Relaxed structures: Ti4NbN5

Films of Ti4NbN5 with (100) faces were cut to different thicknesses. Each has the bulk's composition, and bare surfaces. Indices refer to the conventional cell of the ordered crystal (I4/m). On the cubic axes of the simpler crystal in which Ti and Nb aren't told apart, (100) is of the type {310}. The in-plane lattice was held at the bulk's, and all atoms relaxed.

Ti4NbN5 (I4/m), relaxed in PBE (VASP):
{"group": "I4/m", "cell": {"a": 6.775, "c": 4.292}, "sites": [["N", "2b", 0, 0, 0.5], ["N", "8h", 0.1038, 0.6933, 0], ["Nb", "2a", 0, 0, 0], ["Ti", "8h", 0.104, 0.6958, 0.5]]}

The (100) surface of Ti4NbN5 (I4/m), 6.8 Å film, relaxed in PBE (VASP):
20
Lattice="4.2917 0 0 0 6.7752 0 0 0 19.0415" pbc="T T F"
N 0 0.58 6.514
Ti 2.146 0.533 6.668
N 2.146 5.427 7.062
Ti 0 5.471 7.308
N 0 3.413 7.756
Nb 2.146 3.511 7.936
Ti 0 1.479 8.442
N 2.146 1.33 8.487
N 0 6.11 9.148
Ti 2.146 6.1 9.183
Ti 0 4.062 9.859
N 2.146 4.052 9.894
Ti 2.146 1.908 10.6
N 0 2.058 10.555
Nb 0 6.652 11.106
N 2.146 6.75 11.286
Ti 2.146 4.692 11.734
N 0 4.736 11.979
Ti 0 2.855 12.374
N 2.146 2.808 12.528

The (100) surface of Ti4NbN5 (I4/m), 10.2 Å film, relaxed in PBE (VASP):
30
Lattice="4.2917 0 0 0 6.7752 0 0 0 22.429" pbc="T T F"
N 0 0.557 6.479
Ti 2.146 0.511 6.648
N 2.146 5.429 7.076
Ti 0 5.461 7.307
N 0 3.428 7.767
Nb 2.146 3.515 7.931
Ti 0 1.476 8.351
N 2.146 1.341 8.465
N 0 6.108 9.162
Ti 2.146 6.088 9.197
Ti 0 4.049 9.905
N 2.146 4.084 9.928
Ti 2.146 2.032 10.467
N 0 2.051 10.476
Nb 0 0 11.215
N 2.146 0 11.215
N 0 4.724 11.953
Ti 2.146 4.743 11.962
Ti 0 2.726 12.524
N 2.146 2.691 12.501
Ti 2.146 0.687 13.232
N 0 0.667 13.267
N 2.146 5.434 13.964
Ti 0 5.299 14.078
Nb 2.146 3.26 14.498
N 0 3.347 14.662
Ti 0 1.314 15.122
N 2.146 1.346 15.353
Ti 2.146 6.265 15.781
N 0 6.218 15.95

The (100) surface of Ti4NbN5 (I4/m), 13.5 Å film, relaxed in PBE (VASP):
40
Lattice="4.2917 0 0 0 6.7752 0 0 0 25.8165" pbc="T T F"
N 0 0.561 6.475
Ti 2.146 0.509 6.638
N 2.146 5.43 7.075
Ti 0 5.462 7.3
N 0 3.433 7.772
Nb 2.146 3.518 7.934
Ti 0 1.473 8.341
N 2.146 1.35 8.458
N 0 6.114 9.146
Ti 2.146 6.115 9.191
Ti 0 4.071 9.934
N 2.146 4.089 9.905
Ti 2.146 2.028 10.476
N 0 2.071 10.474
Nb 0 0.033 11.204
N 2.146 0.009 11.22
N 0 4.721 11.943
Ti 2.146 4.708 11.908
N 2.146 2.688 12.511
Ti 0 2.682 12.551
N 0 0.7 13.306
Ti 2.146 0.706 13.265
N 2.146 5.442 13.874
Ti 0 5.455 13.909
N 0 3.378 14.597
Nb 2.146 3.354 14.612
N 2.146 1.317 15.342
Ti 0 1.359 15.34
N 0 6.074 15.912
Ti 2.146 6.092 15.883
Ti 0 4.048 16.626
N 2.146 4.048 16.67
N 0 2.038 17.359
Ti 2.146 1.915 17.476
Nb 0 6.645 17.882
N 2.146 6.73 18.045
Ti 2.146 4.701 18.516
N 0 4.733 18.741
Ti 0 2.879 19.179
N 2.146 2.826 19.342
